Relaxed structures: Cu2ZrP2

In Cu2ZrP2, every Cu atom was replaced by Li, Ag or Au. Each began in the structure of Cu2ZrP2, and the atoms and the lattice relaxed within its symmetry.

Cu2ZrP2 (P-3m1), relaxed in LDA (VASP):
{"group": "P-3m1", "cell": {"a": 3.751, "c": 6.046}, "sites": [["Cu", "2d", "1/3", "2/3", 0.3579], ["P", "2d", "1/3", "2/3", 0.7463], ["Zr", "1a", 0, 0, 0]]}

Cu2ZrP2 (P-3m1), relaxed in OFR2 (VASP):
{"group": "P-3m1", "cell": {"a": 3.787, "c": 6.126}, "sites": [["Cu", "2d", "1/3", "2/3", 0.3603], ["P", "2d", "1/3", "2/3", 0.7482], ["Zr", "1a", 0, 0, 0]]}

Cu2ZrP2 (P-3m1), relaxed in HSE12s+SOC (our DFT code):
{"group": "P-3m1", "cell": {"a": 3.818, "c": 6.189}, "sites": [["Cu", "2d", "1/3", "2/3", 0.3647], ["P", "2d", "1/3", "2/3", 0.7554], ["Zr", "1a", 0, 0, 0]]}

Cu2ZrP2 (P-3m1), relaxed in WC (SIESTA):
{"group": "P-3m1", "cell": {"a": 3.782, "c": 6.139}, "sites": [["Cu", "2d", "1/3", "2/3", 0.3634], ["P", "2d", "1/3", "2/3", 0.7509], ["Zr", "1a", 0, 0, 0]]}

Li2ZrP2 (P-3m1), relaxed in PBEsol (our DFT code):
{"group": "P-3m1", "cell": {"a": 3.817, "c": 6.547}, "sites": [["Li", "2d", "1/3", "2/3", 0.3749], ["P", "2d", "1/3", "2/3", 0.7731], ["Zr", "1a", 0, 0, 0]]}

Li2ZrP2 (P-3m1), relaxed in OFR2 (VASP):
{"group": "P-3m1", "cell": {"a": 3.838, "c": 6.566}, "sites": [["Li", "2d", "1/3", "2/3", 0.3753], ["P", "2d", "1/3", "2/3", 0.773], ["Zr", "1a", 0, 0, 0]]}

Li2ZrP2 (P-3m1), relaxed in HSE06 (our DFT code):
{"group": "P-3m1", "cell": {"a": 3.848, "c": 6.573}, "sites": [["Li", "2d", "1/3", "2/3", 0.3756], ["P", "2d", "1/3", "2/3", 0.7735], ["Zr", "1a", 0, 0, 0]]}

Li2ZrP2 (P-3m1), relaxed in HSE12s+SOC (our DFT code):
{"group": "P-3m1", "cell": {"a": 3.849, "c": 6.577}, "sites": [["Li", "2d", "1/3", "2/3", 0.3758], ["P", "2d", "1/3", "2/3", 0.7738], ["Zr", "1a", 0, 0, 0]]}

Li2ZrP2 (P-3m1), relaxed in WC (SIESTA):
{"group": "P-3m1", "cell": {"a": 3.838, "c": 6.599}, "sites": [["Li", "2d", "1/3", "2/3", 0.3761], ["P", "2d", "1/3", "2/3", 0.7756], ["Zr", "1a", 0, 0, 0]]}

Ag2ZrP2 (P-3m1), relaxed in PBEsol (our DFT code):
{"group": "P-3m1", "cell": {"a": 3.974, "c": 6.489}, "sites": [["Ag", "2d", "1/3", "2/3", 0.3643], ["P", "2d", "1/3", "2/3", 0.7816], ["Zr", "1a", 0, 0, 0]]}

Ag2ZrP2 (P-3m1), relaxed in LDA (VASP):
{"group": "P-3m1", "cell": {"a": 3.949, "c": 6.429}, "sites": [["Ag", "2d", "1/3", "2/3", 0.3645], ["P", "2d", "1/3", "2/3", 0.78], ["Zr", "1a", 0, 0, 0]]}

Ag2ZrP2 (P-3m1), relaxed in OFR2 (VASP):
{"group": "P-3m1", "cell": {"a": 3.984, "c": 6.583}, "sites": [["Ag", "2d", "1/3", "2/3", 0.3691], ["P", "2d", "1/3", "2/3", 0.7846], ["Zr", "1a", 0, 0, 0]]}

Ag2ZrP2 (P-3m1), relaxed in HSE06 (our DFT code):
{"group": "P-3m1", "cell": {"a": 4.005, "c": 6.642}, "sites": [["Ag", "2d", "1/3", "2/3", 0.3687], ["P", "2d", "1/3", "2/3", 0.7882], ["Zr", "1a", 0, 0, 0]]}

Ag2ZrP2 (P-3m1), relaxed in HSE12s+SOC (our DFT code):
{"group": "P-3m1", "cell": {"a": 4.005, "c": 6.671}, "sites": [["Ag", "2d", "1/3", "2/3", 0.3704], ["P", "2d", "1/3", "2/3", 0.7896], ["Zr", "1a", 0, 0, 0]]}

Ag2ZrP2 (P-3m1), relaxed in WC (SIESTA):
{"group": "P-3m1", "cell": {"a": 3.985, "c": 6.57}, "sites": [["Ag", "2d", "1/3", "2/3", 0.3676], ["P", "2d", "1/3", "2/3", 0.7853], ["Zr", "1a", 0, 0, 0]]}

Au2ZrP2 (P-3m1), unstable to distortion according to a learned potential, relaxed in r2SCAN (our DFT code):
{"group": "P-3m1", "cell": {"a": 4.052, "c": 6.48}, "sites": [["Au", "2d", "1/3", "2/3", 0.3313], ["P", "2d", "1/3", "2/3", 0.772], ["Zr", "1a", 0, 0, 0]]}

Au2ZrP2 (P-3m1), unstable to distortion according to a learned potential, relaxed in PBEsol (our DFT code):
{"group": "P-3m1", "cell": {"a": 4.031, "c": 6.332}, "sites": [["Au", "2d", "1/3", "2/3", 0.3343], ["P", "2d", "1/3", "2/3", 0.7704], ["Zr", "1a", 0, 0, 0]]}

Au2ZrP2 (P-3m1), unstable to distortion according to a learned potential, relaxed in OFR2 (VASP):
{"group": "P-3m1", "cell": {"a": 4.039, "c": 6.405}, "sites": [["Au", "2d", "1/3", "2/3", 0.3339], ["P", "2d", "1/3", "2/3", 0.7725], ["Zr", "1a", 0, 0, 0]]}

Au2ZrP2 (P-3m1), unstable to distortion according to a learned potential, relaxed in HSE06 (our DFT code):
{"group": "P-3m1", "cell": {"a": 4.033, "c": 6.466}, "sites": [["Au", "2d", "1/3", "2/3", 0.339], ["P", "2d", "1/3", "2/3", 0.7765], ["Zr", "1a", 0, 0, 0]]}

Au2ZrP2 (P-3m1), unstable to distortion according to a learned potential, relaxed in HSE12s+SOC (our DFT code):
{"group": "P-3m1", "cell": {"a": 4.026, "c": 6.453}, "sites": [["Au", "2d", "1/3", "2/3", 0.3378], ["P", "2d", "1/3", "2/3", 0.7751], ["Zr", "1a", 0, 0, 0]]}

Au2ZrP2 (P-3m1), unstable to distortion according to a learned potential, relaxed in WC (SIESTA):
{"group": "P-3m1", "cell": {"a": 4.016, "c": 6.456}, "sites": [["Au", "2d", "1/3", "2/3", 0.3498], ["P", "2d", "1/3", "2/3", 0.7791], ["Zr", "1a", 0, 0, 0]]}
